Relaxed structures: FePtPdNi

Superlattices of FePtPdNi and CoPtPdNi were built with (001) interfaces. Each has n planes of Fe and then n of Co, and n was varied. Indices refer to the conventional cell of the ordered crystal (Pmmm). On the tetragonal axes of the simpler crystal in which Fe and Ni aren't told apart, (001) is of the type {100}. Each stands free: its atoms and lattice relaxed, so the two kinds of layer share one in-plane lattice. The two pure crystals are given unstrained, in the same structure.

FeCoPt2Pd2Ni2 (Pmmm), 2 + 2 superlattice, spin-polarized, relaxed in PBE:
{"group": "Pmmm", "cell": {"a": 3.655, "b": 3.832, "c": 15.465}, "sites": [["Co", "2q", 0, 0, 0.1234], ["Fe", "2q", 0, 0, 0.3739], ["Ni", "1e", 0, 0.5, 0], ["Ni", "1g", 0, 0.5, 0.5], ["Ni", "2r", 0, 0.5, 0.2487], ["Pd", "1b", 0.5, 0, 0], ["Pd", "1d", 0.5, 0, 0.5], ["Pd", "2s", 0.5, 0, 0.2491], ["Pt", "2t", 0.5, 0.5, 0.1246], ["Pt", "2t", 0.5, 0.5, 0.3746]]}
